Relaxed structures: Sb2S3

Biaxial strain was applied to Sb2S3 in the (0001) plane. Positive strain is tensile. The atoms and the rest of the lattice relaxed, so that the only stress is the imposed one.

Sb2S3 (R-3m), -2.4% biaxial strain in the (0001) plane, relaxed in PBE+D3(BJ) (VASP):
{"group": "R-3m", "cell": {"a": 3.785, "c": 27.828}, "sites": [["S", "3a", 0, 0, 0], ["S", "6c", 0, 0, 0.2142], ["Sb", "6c", 0, 0, 0.3991]]}

Sb2S3 (R-3m), -1.2% biaxial strain in the (0001) plane, relaxed in PBE+D3(BJ) (VASP):
{"group": "R-3m", "cell": {"a": 3.832, "c": 27.503}, "sites": [["S", "3a", 0, 0, 0], ["S", "6c", 0, 0, 0.2142], ["Sb", "6c", 0, 0, 0.3992]]}

Sb2S3 (R-3m), +1.2% biaxial strain in the (0001) plane, relaxed in PBE+D3(BJ) (VASP):
{"group": "R-3m", "cell": {"a": 3.925, "c": 26.842}, "sites": [["S", "3a", 0, 0, 0], ["S", "6c", 0, 0, 0.2143], ["Sb", "6c", 0, 0, 0.3994]]}

Sb2S3 (R-3m), +2.4% biaxial strain in the (0001) plane, relaxed in PBE+D3(BJ) (VASP):
{"group": "R-3m", "cell": {"a": 3.972, "c": 26.491}, "sites": [["S", "3a", 0, 0, 0], ["S", "6c", 0, 0, 0.2143], ["Sb", "6c", 0, 0, 0.3996]]}

Sb2S3 (R-3m), +2.4% biaxial strain in the (0001) plane, other dimensions held, relaxed in PBE+D3(BJ) (VASP):
{"group": "R-3m", "cell": {"a": 3.972, "c": 27.177}, "sites": [["S", "3a", 0, 0, 0], ["S", "6c", 0, 0, 0.2166], ["Sb", "6c", 0, 0, 0.3985]]}
